Relaxed structures: BeSe

The crystal structure of BeSe was changed from zinc blende to NiAs type, wurtzite or rocksalt. The composition was held, and the atoms and the lattice relaxed within each structure's symmetry.

BeSe (F-43m), relaxed in PBEsol+D3 (GPAW):
{"group": "F-43m", "cell": {"a": 5.107}, "sites": [["Be", "4a", 0, 0, 0], ["Se", "4d", 0.25, 0.25, 0.75]]}

BeSe (P63/mmc), unstable to distortion according to a learned potential, relaxed in PBEsol+D3 (GPAW):
{"group": "P6_3/mmc", "cell": {"a": 3.463, "c": 5.477}, "sites": [["Be", "2a", 0, 0, 0], ["Se", "2c", "1/3", "2/3", 0.25]]}

BeSe (P63/mmc), unstable to distortion according to a learned potential, relaxed in SCAN (GPAW):
{"group": "P6_3/mmc", "cell": {"a": 3.514, "c": 5.536}, "sites": [["Be", "2a", 0, 0, 0], ["Se", "2c", "1/3", "2/3", 0.25]]}

BeSe (P63mc), relaxed in PBEsol+D3 (GPAW):
{"group": "P6_3mc", "cell": {"a": 3.599, "c": 5.942}, "sites": [["Be", "2b", "1/3", "2/3", 0.0013], ["Se", "2b", "1/3", "2/3", 0.3747]]}

BeSe (P63mc), relaxed in SCAN (GPAW):
{"group": "P6_3mc", "cell": {"a": 3.636, "c": 6.004}, "sites": [["Be", "2b", "1/3", "2/3", 0.0012], ["Se", "2b", "1/3", "2/3", 0.3748]]}

BeSe (Fm-3m), unstable to distortion according to a learned potential, relaxed in r2SCAN (VASP):
{"group": "Fm-3m", "cell": {"a": 4.917}, "sites": [["Be", "4a", 0, 0, 0], ["Se", "4b", 0, 0, 0.5]]}

BeSe (Fm-3m), unstable to distortion according to a learned potential, relaxed in PBEsol+D3 (GPAW):
{"group": "Fm-3m", "cell": {"a": 4.845}, "sites": [["Be", "4a", 0, 0, 0], ["Se", "4b", 0, 0, 0.5]]}

BeSe (Fm-3m), unstable to distortion according to a learned potential, relaxed in SCAN (GPAW):
{"group": "Fm-3m", "cell": {"a": 4.913}, "sites": [["Be", "4a", 0, 0, 0], ["Se", "4b", 0, 0, 0.5]]}
